Relaxed structures: TiO

Films of TiO with (10-10) faces were cut to different thicknesses. Each has the bulk's composition, and bare surfaces. The in-plane lattice was held at the bulk's, and all atoms relaxed.

The (10-10) surface of TiO (P-62m), 7.3 Å film, relaxed in PBE (VASP):
10
Lattice="2.8771 0 0 0 5.0227 0 0 0 18.8005" pbc="T T F"
O 0 0.996 6.721
Ti 1.439 2.386 6.734
O 0 3.542 7.573
Ti 1.439 0.032 7.968
O 0 0.569 9.4
Ti 0 2.564 9.4
Ti 1.439 0.032 10.832
O 0 3.542 11.227
O 0 0.996 12.08
Ti 1.439 2.386 12.066

The (10-10) surface of TiO (P-62m), 11.6 Å film, relaxed in PBE (VASP):
16
Lattice="2.8771 0 0 0 5.0227 0 0 0 23.1509" pbc="T T F"
O 0 0.996 6.732
Ti 1.439 2.386 6.702
O 0 3.533 7.588
Ti 1.439 0.026 7.974
O 0 0.553 9.41
Ti 0 2.535 9.375
Ti 1.439 0.011 10.862
O 0 3.505 11.098
O 0 0.994 12.053
Ti 1.439 2.522 12.289
O 0 3.064 13.741
Ti 0 0.023 13.776
Ti 1.439 2.537 15.177
O 0 1.022 15.563
O 0 3.507 16.419
Ti 1.439 4.898 16.448

The (10-10) surface of TiO (P-62m), 16.0 Å film, relaxed in PBE (VASP):
22
Lattice="2.8771 0 0 0 5.0227 0 0 0 27.5013" pbc="T T F"
O 0 0.993 6.729
Ti 1.439 2.383 6.706
O 0 3.529 7.593
Ti 1.439 0.021 7.972
O 0 0.55 9.409
Ti 0 2.531 9.379
Ti 1.439 0.008 10.858
O 0 3.505 11.104
O 0 0.996 12.043
Ti 1.439 2.521 12.298
Ti 0 0.007 13.751
O 0 3.055 13.751
Ti 1.439 2.521 15.204
O 0 0.996 15.458
O 0 3.505 16.398
Ti 1.439 0.008 16.643
O 0 0.55 18.093
Ti 0 2.531 18.123
Ti 1.439 0.021 19.529
O 0 3.529 19.909
O 0 0.993 20.772
Ti 1.439 2.383 20.795
